Crystal record: CoCu4O5 (P3m1)

This crystal was built from CoZn4O5 (P3m1) by replacing Zn by Cu.

How was it computed?
Structure relaxed by PBEsol in the program Quantum ESPRESSO. Also run on that structure: LDA (VASP). Relaxed separately: the machine-learned potential PET-OMat-S.

Computing times, on virtual CPUs of a shared server
Method | k-points | One run
PBEsol (Quantum ESPRESSO) | 11×11×1 | 11 min on 16 CPUs
LDA (VASP) | 11×11×1 | not given
PET-OMat-S | n/a | under 1 s on 1 CPU
One run is the wall time to compute the 20-atom cell from scratch, at fixed geometry with those k-points, plus any analysis of its bands, orbitals and charges, which differs between methods.

The density of states is a broadened average over interpolated bands, and can be 20% or more from the value at the Fermi level itself. PBEsol often misses the gap of magnetic compounds like this one. The spins were started parallel, and another order may lie lower.

Where are the atoms?
The crystal is trigonal (P3m1). Its primitive cell in extended XYZ format, in Å:
20
Lattice="3.0855 0 0 -1.5428 2.6722 0 0 0 26.6767" pbc="T T T"
O 0 0 0.597
O 0 0 6.004
O 0 0 11.347
O 0 0 16.683
O 0 0 21.951
O 0 1.781 3.31
O 0 1.781 8.675
O 0 1.781 14.016
O 0 1.781 19.413
O 0 1.781 24.722
Co 0 1.781 21.236
Co 0 1.781 26.554
Cu 0 0 2.593
Cu 0 0 7.899
Cu 0 0 13.246
Cu 0 0 18.569
Cu 0 0 23.911
Cu 0 1.781 5.226
Cu 0 1.781 10.572
Cu 0 1.781 15.918

What is known of its stability?
At 0 K, PET-OMat-S finds no imaginary vibration in a supercell of 80 atoms.

What does the calculation predict?
Property | Method and value
Formation energy (eV/atom) | PBEsol gives −0.510
Spin moment per atom (μB) | PBEsol gives 0.33, LDA gives 0.27
Volume per atom (Å³) | PBEsol gives 11.00, PET-OMat-S gives 11.68
Bulk modulus (GPa) | PET-OMat-S gives 131
Density of states within 0.4 eV of E_F (states/eV per atom) | PBEsol gives 0.97, LDA gives 1.03

It has no band gap in PBEsol, and the states at the Fermi level are mainly Cu d and O p.